Relaxed structures: Sc3Ni

In Sc3Ni, a fraction x of the Ni atoms was replaced by Pd. Every composition used one cell of 12 atoms with 3 of these sites, and the atoms and the lattice relaxed.

Sc3Ni (Immm), relaxed in r2SCAN (our DFT code):
{"group": "Immm", "cell": {"a": 3.328, "b": 4.84, "c": 9.948}, "sites": [["Ni", "2c", 0, 0, 0.5], ["Sc", "2a", 0, 0, 0], ["Sc", "4j", 0, 0.5, 0.2]]}

Sc3Ni (Immm), relaxed in PBEsol (our DFT code):
{"group": "Immm", "cell": {"a": 3.297, "b": 4.762, "c": 9.812}, "sites": [["Ni", "2c", 0, 0, 0.5], ["Sc", "2a", 0, 0, 0], ["Sc", "4j", 0, 0.5, 0.2026]]}

Sc3Ni (Immm), relaxed in BEEF-vdW (VASP):
{"group": "Immm", "cell": {"a": 3.343, "b": 4.832, "c": 9.947}, "sites": [["Ni", "2c", 0, 0, 0.5], ["Sc", "2a", 0, 0, 0], ["Sc", "4j", 0, 0.5, 0.2041]]}

Sc3Ni (Immm), relaxed in r2SCAN+rVV10 (our DFT code):
{"group": "Immm", "cell": {"a": 3.319, "b": 4.818, "c": 9.91}, "sites": [["Ni", "2c", 0, 0, 0.5], ["Sc", "2a", 0, 0, 0], ["Sc", "4j", 0, 0.5, 0.2006]]}

Sc3Ni (Immm), relaxed in HSE06 (our DFT code):
{"group": "Immm", "cell": {"a": 3.32, "b": 4.908, "c": 9.966}, "sites": [["Ni", "2c", 0, 0, 0.5], ["Sc", "2a", 0, 0, 0], ["Sc", "4j", 0, 0.5, 0.1984]]}

Sc3Ni (Immm), relaxed in HSE12s (our DFT code):
{"group": "Immm", "cell": {"a": 3.318, "b": 4.944, "c": 9.974}, "sites": [["Ni", "2c", 0, 0, 0.5], ["Sc", "2a", 0, 0, 0], ["Sc", "4j", 0, 0.5, 0.1975]]}

Sc3Ni (Immm), relaxed in optB88-vdW (SIESTA):
{"group": "Immm", "cell": {"a": 3.315, "b": 4.78, "c": 9.768}, "sites": [["Ni", "2c", 0, 0, 0.5], ["Sc", "2a", 0, 0, 0], ["Sc", "4j", 0, 0.5, 0.204]]}

Sc9Ni2Pd (Immm), relaxed in PBEsol (our DFT code):
{"group": "Immm", "cell": {"a": 4.774, "b": 9.846, "c": 10.019}, "sites": [["Ni", "4j", 0, 0.5, 0.1685], ["Pd", "2b", 0, 0.5, 0.5], ["Sc", "2c", 0, 0, 0.5], ["Sc", "4g", 0, 0.2978, 0], ["Sc", "4i", 0, 0, 0.1726], ["Sc", "8l", 0, 0.2919, 0.3307]]}

Sc9Ni2Pd (Immm), relaxed in BEEF-vdW (VASP):
{"group": "Immm", "cell": {"a": 4.847, "b": 9.991, "c": 10.158}, "sites": [["Ni", "4j", 0, 0.5, 0.3327], ["Pd", "2d", 0, 0.5, 0], ["Sc", "2a", 0, 0, 0], ["Sc", "4h", 0, 0.2956, 0.5], ["Sc", "4i", 0, 0, 0.3265], ["Sc", "8l", 0, 0.2906, 0.1697]]}

Sc9Ni2Pd (Immm), relaxed in r2SCAN+rVV10 (our DFT code):
{"group": "Immm", "cell": {"a": 4.829, "b": 9.939, "c": 10.09}, "sites": [["Ni", "4j", 0, 0.5, 0.1668], ["Pd", "2b", 0, 0.5, 0.5], ["Sc", "2c", 0, 0, 0.5], ["Sc", "4g", 0, 0.2984, 0], ["Sc", "4i", 0, 0, 0.1731], ["Sc", "8l", 0, 0.2945, 0.3304]]}

Sc9Ni2Pd (Immm), relaxed in HSE06 (our DFT code):
{"group": "Immm", "cell": {"a": 4.917, "b": 10.015, "c": 10.082}, "sites": [["Ni", "4j", 0, 0.5, 0.1694], ["Pd", "2b", 0, 0.5, 0.5], ["Sc", "2c", 0, 0, 0.5], ["Sc", "4g", 0, 0.3022, 0], ["Sc", "4i", 0, 0, 0.1714], ["Sc", "8l", 0, 0.2957, 0.3309]]}

Sc9Ni2Pd (Immm), relaxed in HSE12s (our DFT code):
{"group": "Immm", "cell": {"a": 4.955, "b": 10.032, "c": 10.07}, "sites": [["Ni", "4j", 0, 0.5, 0.3292], ["Pd", "2d", 0, 0.5, 0], ["Sc", "2a", 0, 0, 0], ["Sc", "4h", 0, 0.3042, 0.5], ["Sc", "4i", 0, 0, 0.3295], ["Sc", "8l", 0, 0.296, 0.1688]]}

Sc9Ni2Pd (Immm), relaxed in optB88-vdW (SIESTA):
{"group": "Immm", "cell": {"a": 4.789, "b": 9.845, "c": 10.077}, "sites": [["Ni", "4j", 0, 0.5, 0.3304], ["Pd", "2d", 0, 0.5, 0], ["Sc", "2a", 0, 0, 0], ["Sc", "4h", 0, 0.2985, 0.5], ["Sc", "4i", 0, 0, 0.3278], ["Sc", "8l", 0, 0.2892, 0.1693]]}

Sc9NiPd2 (Immm), relaxed in PBEsol (our DFT code):
{"group": "Immm", "cell": {"a": 4.788, "b": 9.874, "c": 10.131}, "sites": [["Ni", "2d", 0, 0.5, 0], ["Pd", "4j", 0, 0.5, 0.334], ["Sc", "2a", 0, 0, 0], ["Sc", "4h", 0, 0.2876, 0.5], ["Sc", "4i", 0, 0, 0.3389], ["Sc", "8l", 0, 0.2919, 0.1638]]}

Sc9NiPd2 (Immm), relaxed in r2SCAN+rVV10 (our DFT code):
{"group": "Immm", "cell": {"a": 4.845, "b": 9.968, "c": 10.2}, "sites": [["Ni", "2d", 0, 0.5, 0], ["Pd", "4j", 0, 0.5, 0.3332], ["Sc", "2a", 0, 0, 0], ["Sc", "4h", 0, 0.2902, 0.5], ["Sc", "4i", 0, 0, 0.3391], ["Sc", "8l", 0, 0.2935, 0.1637]]}

Sc9NiPd2 (Immm), relaxed in HSE12s (our DFT code):
{"group": "Immm", "cell": {"a": 4.968, "b": 10.081, "c": 10.176}, "sites": [["Ni", "2d", 0, 0.5, 0], ["Pd", "4j", 0, 0.5, 0.3345], ["Sc", "2a", 0, 0, 0], ["Sc", "4h", 0, 0.2921, 0.5], ["Sc", "4i", 0, 0, 0.3375], ["Sc", "8l", 0, 0.2968, 0.1639]]}

Sc3Pd (Immm), relaxed in r2SCAN (our DFT code):
{"group": "Immm", "cell": {"a": 3.438, "b": 4.888, "c": 10.044}, "sites": [["Pd", "2c", 0, 0, 0.5], ["Sc", "2a", 0, 0, 0], ["Sc", "4j", 0, 0.5, 0.2101]]}

Sc3Pd (Immm), relaxed in PBEsol (our DFT code):
{"group": "Immm", "cell": {"a": 3.408, "b": 4.805, "c": 9.904}, "sites": [["Pd", "2c", 0, 0, 0.5], ["Sc", "2a", 0, 0, 0], ["Sc", "4j", 0, 0.5, 0.2128]]}

Sc3Pd (Immm), relaxed in BEEF-vdW (VASP):
{"group": "Immm", "cell": {"a": 3.45, "b": 4.89, "c": 10.073}, "sites": [["Pd", "2c", 0, 0, 0.5], ["Sc", "2a", 0, 0, 0], ["Sc", "4j", 0, 0.5, 0.2146]]}

Sc3Pd (Immm), relaxed in r2SCAN+rVV10 (our DFT code):
{"group": "Immm", "cell": {"a": 3.428, "b": 4.864, "c": 10.004}, "sites": [["Pd", "2c", 0, 0, 0.5], ["Sc", "2a", 0, 0, 0], ["Sc", "4j", 0, 0.5, 0.2107]]}

Sc3Pd (Immm), relaxed in HSE12s (our DFT code):
{"group": "Immm", "cell": {"a": 3.42, "b": 4.987, "c": 10.131}, "sites": [["Pd", "2c", 0, 0, 0.5], ["Sc", "2a", 0, 0, 0], ["Sc", "4j", 0, 0.5, 0.2079]]}
